Trigonal BaSrPtSi from first principles

BaSrPtSi was modelled from BaSrPtGe (R3m) by replacing Ge by Si.

r2SCAN: meta-GGA DFT (our DFT code), gave the structure
HSE06: hybrid DFT (our DFT code), relaxed for itself

Computing times, on virtual CPUs of a shared AMD EPYC server
Method | k-points | One run
r2SCAN (our DFT code) | 9×9×9 | 60 s on 1 CPU
SCAN (VASP) | 9×9×9 | not given
HSE06 (our DFT code) | 7×7×7 | 48 s on 4 CPUs
One run is the wall time to compute the 4-atom cell from scratch, at fixed geometry with those k-points, plus any analysis of its bands, orbitals and charges, which differs between methods.

The plasma energy is the unscreened one, from the bands' slopes on the Fermi surface, which was sampled on a fine grid of its own, and not on the k-mesh. It is not the plasmon's energy, which is shifted by transitions between bands. Among metals that have been measured, Drude fits to optical data mostly come within 10% of such values for simple and noble metals. They are up to about 40% lower for transition metals and their compounds, and lower still for strongly correlated ones. The mean over directions is a root mean square, and can be far from the value in any one direction: here the values in the basal plane and along c differ by a factor of up to 3.8. Spin-orbit coupling can matter with Pt: in tests on metals with 5d elements, it lowered the plasma energy by 5% typically and 17% at most. The resistivity is only the part that phonons cause in a perfect, ordered crystal, by the Boltzmann equation with harmonic phonons and no thermal expansion. In tests, half of 74 compounds measured 1.1 to 2 times r2SCAN's value, or 1.2 to 2.1 times PBEsol's, in part from their defects. A quarter measured more, carbides often several times as much, and a few about a third less than was computed. Spin-orbit coupling is left out, and can matter with Pt: in tests with Ta, W, Re, Ir and Pt, leaving it out put the resistivity 4 to 36% low. The mean over directions is the inverse of the mean conductivity, and is near a polycrystal's value. HSE06 tends to make a metal's bands too wide and its moments too large, so a GGA is often nearer to measurement.

{"space_group": "R3m (No. 160, hexagonal axes)", "abc_angstrom": [4.321, 4.321, 25.898], "angles": [90, 90, 120], "sites": [["Si", "3a", 0, 0, 0.5818], ["Sr", "3a", 0, 0, 0.8374], ["Ba", "3a", 0, 0, 0.0003], ["Pt", "3a", 0, 0, 0.2487]]}

Method | Formation energy (eV/atom) | Volume per atom (Å³) | Resistivity from phonons at 300 K (mean over directions), in μΩ cm | Drude plasma energy (mean over directions), in eV
r2SCAN | −0.772 | 34.90 | 75.3 | 2.67
HSE06 | −0.740 | 35.18 | n/a | n/a

It has no band gap in r2SCAN. It has none in HSE06 either. Local-orbital LDA in the program SIESTA disagrees on the volume per atom, giving 31.55 Å³.

At 0 K, r2SCAN finds no imaginary vibration in a supercell of 256 atoms.